Sr3HfTaNbO9 (Amm2)

Sr3HfTaNbO9 was built from Sr3HfNb2O9 (Cmmm; itself made from SrNbO3 by substitution) by replacing 50% of the Nb by Ta in an ordered pattern.

Method
VASP relaxed the cell in r2SCAN, with PBE PAW potentials (O, Sr_sv, Nb_sv, Hf_pv, Ta_pv), a 520 eV cutoff, Gaussian smearing of 0.1 eV. A copy was also relaxed with the machine-learned potential MACE-MPA-0.

Computing times, on virtual CPUs of a shared server
Method | k-points | One run
r2SCAN (VASP) | 6×6×9 | not given
r2SCAN (GPAW) | 6×6×9 | 19 min on 8 CPUs
rSCAN (VASP) | 6×6×9 | not given
MACE-MPA-0 | n/a | under 1 s on 1 CPU
One run is the wall time to compute the 15-atom cell from scratch, at fixed geometry with those k-points, plus any analysis of its bands, orbitals and charges, which differs between methods.

The density of states is a broadened average over interpolated bands, and can be 20% or more from the value at the Fermi level itself. The k-mesh alone can make changes of about 3% in the density of states, so its trend here is hardly resolved.

Structure
Orthorhombic, Amm2 (No. 38), with a = 4.053 Å, b = 5.753 Å, c = 17.241 Å
O 4d (0, 0.253, 0.0854), 2b (1/2, 0, 0.0018), 4d (0, 0.253, 0.2488), 2b (1/2, 0, 0.6676), 4d (0, 0.249, 0.4161), 2b (1/2, 0, 0.3317)
Sr 2b (1/2, 0, 0.1675), 2b (1/2, 0, 0.8349), 2b (1/2, 0, 0.4964)
Ta 2a (0, 0, 0.6682)
Nb 2a (0, 0, 0.3313)
Hf 2a (0, 0, 0.0001)

Properties
Formation energy (eV/atom): r2SCAN gives −3.333, MACE-MPA-0 gives −3.136
Volume per atom (Å³): r2SCAN gives 13.40, MACE-MPA-0 gives 13.76
Density of states within 0.4 eV of E_F (states/eV per atom): r2SCAN gives 0.19

It has no band gap in r2SCAN, and the states at the Fermi level are mainly Nb d and Ta d.

Stability
At 0 K, MACE-MPA-0 finds it unstable, with imaginary vibration at the zone centre (down to 56i cm⁻¹).